Crystal record: Zr2CrFe3 (Amm2)

The starting structure is Materials Project mp-1215712.

VASP relaxed the atoms and the lattice in PBE, with PBE PAW potentials (Cr_pv, Fe_pv, Zr_sv), a 520 eV cutoff, Gaussian smearing of 0.1 eV and 3×6×6 k-points along the computed cell's own vectors. The spins are collinear and spin–orbit coupling is left out, so no moment has an orbital part. An atom's moment is the part within a sphere round it, so the atoms' moments needn't add up to the cell's. In a test, such moments on V to Ni lay typically 0.2 to 0.4 μB from measured ordered moments. In a test, a search of spin orders like the one below ended with antiparallel spins for three in four known antiferromagnets, and with parallel ones for seven in eight ferromagnets.

Computing times, on virtual CPUs of a shared server
Method | k-points | Work | Runs | Total CPU time
PBE (VASP) | 3×6×6 | 1 cell of 12 atoms, relaxed | 6 | 8.6 h
A total includes any relaxation, mostly from another method's geometry, and further runs for band edges, spin states, other properties or references, whose cells and meshes can differ.

The PBE formation energy is against the pure elements, each relaxed by the same method, and has no fitted corrections. In a test on known compounds, such values lay typically 0.05 eV per atom from measured enthalpies, and over 0.18 in one case of ten. It doesn't show whether the crystal is stable against other compounds.

Net spin moment of the 12-atom cell: PBE gives 8.16 μB
Formation energy: PBE gives −0.203 eV/atom
Volume: PBE gives 14.50 Å³ per atom

In PBE the state given has parallel spins, and no gap or one of under 0.1 eV. Its spins started with sizes of 3 μB on Cr and 3 μB on Fe. The crystal was first relaxed from a start with parallel spins, and two other patterns of signs were then tried at that geometry. The first state is the one given. The nearest other had antiparallel spins that cancel, and lay 6 meV per atom of Fe above it. So small a difference leaves the true order open. The relaxation kept the symmetry of the atoms and their starting spins. Any distortions of under 0.02 Å were then averaged out.

The crystal is orthorhombic (Amm2). Its 12-atom cell in JSON:
{"lattice_angstrom": [[8.1933, 0.0, 0.0], [0.0, 2.4591, 4.3166], [0.0, -2.4591, 4.3166]], "species": ["Cr", "Cr", "Fe", "Fe", "Fe", "Fe", "Fe", "Fe", "Zr", "Zr", "Zr", "Zr"], "fractional": [[0.0, 0.1702, 0.6622], [0.0, 0.6622, 0.1702], [0.0, 0.1707, 0.1707], [0.5, 0.8325, 0.3335], [0.5, 0.3335, 0.8325], [0.5, 0.8326, 0.8326], [0.752, 0.0002, 0.0002], [0.248, 0.0002, 0.0002], [0.8105, 0.6657, 0.6657], [0.685, 0.3333, 0.3333], [0.315, 0.3333, 0.3333], [0.1895, 0.6657, 0.6657]]}

Spin moments in μB, in the same order of atoms:
PBE: 0.13 0.13 0.94 1.87 1.87 1.81 1.55 1.55 −0.19 −0.29 −0.29 −0.19